Computed properties of LiInO2 (Cmmm)

This crystal was derived from CuGaO2 (Cmmm; itself made from ZnO by substitution) by replacing Cu by Li, then replacing Ga by In.

How was it computed?
The geometry is from PBE (VASP, 520 eV cutoff) under symmetry constraints. Single-point runs followed with the hybrid HSE06@PBE (GPAW) and mBJ (VASP). Values from the machine-learned potential SevenNet-l3i5 follow a separate relaxation.

What does the calculation predict?
Property | Method and value
Band gap (eV) | PBE gives 1.40, HSE06@PBE gives 2.78, mBJ gives 3.21
Formation energy (eV/atom) | PBE gives −1.678, SevenNet-l3i5 gives −1.674
Volume per atom (Å³) | PBE gives 13.72, SevenNet-l3i5 gives 13.88
Mean static permittivity | PBE gives 7.8
Bulk modulus (GPa) | PBE gives 69, SevenNet-l3i5 gives 70
Harmonic-mean electron mass (m_e) | PBE gives 0.286, mBJ gives 0.456
Harmonic-mean hole mass (m_e) | PBE gives 1.07, mBJ gives 2.09
Mean electronic permittivity | PBE gives 3.93

In PBE the gap is direct; the valence edge is mainly O p.

What has been measured?
A sample of this composition has been made, with a cell that fits I41/amd (Glaum et al., 1991).

What is known of its stability?
At 0 K, PBE finds no imaginary vibration at the zone centre, though local-orbital PBEsol in the program SIESTA finds it unstable against strain.

Where are the atoms?
Orthorhombic, Cmmm (No. 65), with a = 7.705 Å, b = 8.287 Å, c = 3.438 Å
O 4j (0, 0.178, 1/2), 4g (0.308, 0, 0)
Li 4h (0.173, 0, 1/2)
In 4i (0, 0.315, 0)

Li has 4 O at 1.98 to 2.01 Å; In has 4 O at 2.06 to 2.13 Å.

Computing times, on virtual CPUs of a shared server
Method | k-points | One run
PBE (VASP) | 5×5×9 | not given
mBJ (VASP) | 5×5×9 | not given
HSE06@PBE (GPAW) | 3×3×5 | 2.8 min on 2 CPUs
SevenNet-l3i5 | n/a | under 1 s on 1 CPU
One run is the wall time to compute the 8-atom cell from scratch, at fixed geometry with those k-points, plus any analysis of its bands, orbitals and charges, which differs between methods.